Relaxed structures: GeC

A uniaxial stress strained GeC along [0001]. Positive strain is tensile. The atoms and the rest of the lattice relaxed, so that the only stress is the imposed one.

GeC (P63mc), relaxed in r2SCAN+D3(BJ)-ATM (our DFT code):
{"group": "P6_3mc", "cell": {"a": 3.217, "c": 10.55}, "sites": [["C", "2a", 0, 0, 0.4993], ["C", "2b", "1/3", "2/3", 0.7501], ["Ge", "2a", 0, 0, 0.3124], ["Ge", "2b", "1/3", "2/3", 0.5621]]}

GeC (P63mc), -1.5% uniaxial strain along [0001], relaxed in r2SCAN (our DFT code):
{"group": "P6_3mc", "cell": {"a": 3.23, "c": 10.416}, "sites": [["C", "2a", 0, 0, 0.4998], ["C", "2b", "1/3", "2/3", 0.7506], ["Ge", "2a", 0, 0, 0.312], ["Ge", "2b", "1/3", "2/3", 0.5617]]}

GeC (P63mc), -1.5% uniaxial strain along [0001], relaxed in PBEsol (Quantum ESPRESSO):
{"group": "P6_3mc", "cell": {"a": 3.227, "c": 10.403}, "sites": [["C", "2a", 0, 0, 0.4998], ["C", "2b", "1/3", "2/3", 0.7506], ["Ge", "2a", 0, 0, 0.3119], ["Ge", "2b", "1/3", "2/3", 0.5617]]}

GeC (P63mc), -1.5% uniaxial strain along [0001], relaxed in r2SCAN+D3(BJ)-ATM (our DFT code):
{"group": "P6_3mc", "cell": {"a": 3.222, "c": 10.389}, "sites": [["C", "2a", 0, 0, 0.4998], ["C", "2b", "1/3", "2/3", 0.7506], ["Ge", "2a", 0, 0, 0.3119], ["Ge", "2b", "1/3", "2/3", 0.5617]]}

GeC (P63mc), -3% uniaxial strain along [0001], relaxed in r2SCAN (our DFT code):
{"group": "P6_3mc", "cell": {"a": 3.235, "c": 10.257}, "sites": [["C", "2a", 0, 0, 0.0003], ["C", "2b", "1/3", "2/3", 0.7511], ["Ge", "2a", 0, 0, 0.3114], ["Ge", "2b", "1/3", "2/3", 0.5612]]}

GeC (P63mc), -3% uniaxial strain along [0001], relaxed in PBEsol (Quantum ESPRESSO):
{"group": "P6_3mc", "cell": {"a": 3.233, "c": 10.244}, "sites": [["C", "2a", 0, 0, 0.0004], ["C", "2b", "1/3", "2/3", 0.7512], ["Ge", "2a", 0, 0, 0.3113], ["Ge", "2b", "1/3", "2/3", 0.5611]]}

GeC (P63mc), -3% uniaxial strain along [0001], relaxed in r2SCAN+D3(BJ)-ATM (our DFT code):
{"group": "P6_3mc", "cell": {"a": 3.228, "c": 10.231}, "sites": [["C", "2a", 0, 0, 0.0003], ["C", "2b", "1/3", "2/3", 0.7512], ["Ge", "2a", 0, 0, 0.3114], ["Ge", "2b", "1/3", "2/3", 0.5612]]}

GeC (P63mc), -4.5% uniaxial strain along [0001], relaxed in r2SCAN (our DFT code):
{"group": "P6_3mc", "cell": {"a": 3.242, "c": 10.099}, "sites": [["C", "2a", 0, 0, 0.0009], ["C", "2b", "1/3", "2/3", 0.7518], ["Ge", "2a", 0, 0, 0.3108], ["Ge", "2b", "1/3", "2/3", 0.5606]]}

GeC (P63mc), -4.5% uniaxial strain along [0001], relaxed in PBEsol (Quantum ESPRESSO):
{"group": "P6_3mc", "cell": {"a": 3.24, "c": 10.086}, "sites": [["C", "2a", 0, 0, 0.001], ["C", "2b", "1/3", "2/3", 0.7519], ["Ge", "2a", 0, 0, 0.3106], ["Ge", "2b", "1/3", "2/3", 0.5604]]}

GeC (P63mc), -4.5% uniaxial strain along [0001], relaxed in r2SCAN+D3(BJ)-ATM (our DFT code):
{"group": "P6_3mc", "cell": {"a": 3.235, "c": 10.072}, "sites": [["C", "2a", 0, 0, 0.0009], ["C", "2b", "1/3", "2/3", 0.7518], ["Ge", "2a", 0, 0, 0.3107], ["Ge", "2b", "1/3", "2/3", 0.5605]]}

GeC (P63mc), -4.5% uniaxial strain along [0001], other dimensions held, relaxed in r2SCAN (our DFT code):
{"group": "P6_3mc", "cell": {"a": 3.225, "c": 10.099}, "sites": [["C", "2a", 0, 0, 0.0007], ["C", "2b", "1/3", "2/3", 0.7516], ["Ge", "2a", 0, 0, 0.3109], ["Ge", "2b", "1/3", "2/3", 0.5607]]}

GeC (P63mc), -4.5% uniaxial strain along [0001], other dimensions held, relaxed in PBEsol (Quantum ESPRESSO):
{"group": "P6_3mc", "cell": {"a": 3.222, "c": 10.086}, "sites": [["C", "2a", 0, 0, 0.0009], ["C", "2b", "1/3", "2/3", 0.7518], ["Ge", "2a", 0, 0, 0.3108], ["Ge", "2b", "1/3", "2/3", 0.5606]]}

GeC (P63mc), -4.5% uniaxial strain along [0001], other dimensions held, relaxed in r2SCAN+D3(BJ)-ATM (our DFT code):
{"group": "P6_3mc", "cell": {"a": 3.218, "c": 10.072}, "sites": [["C", "2a", 0, 0, 0.0008], ["C", "2b", "1/3", "2/3", 0.7517], ["Ge", "2a", 0, 0, 0.3109], ["Ge", "2b", "1/3", "2/3", 0.5607]]}
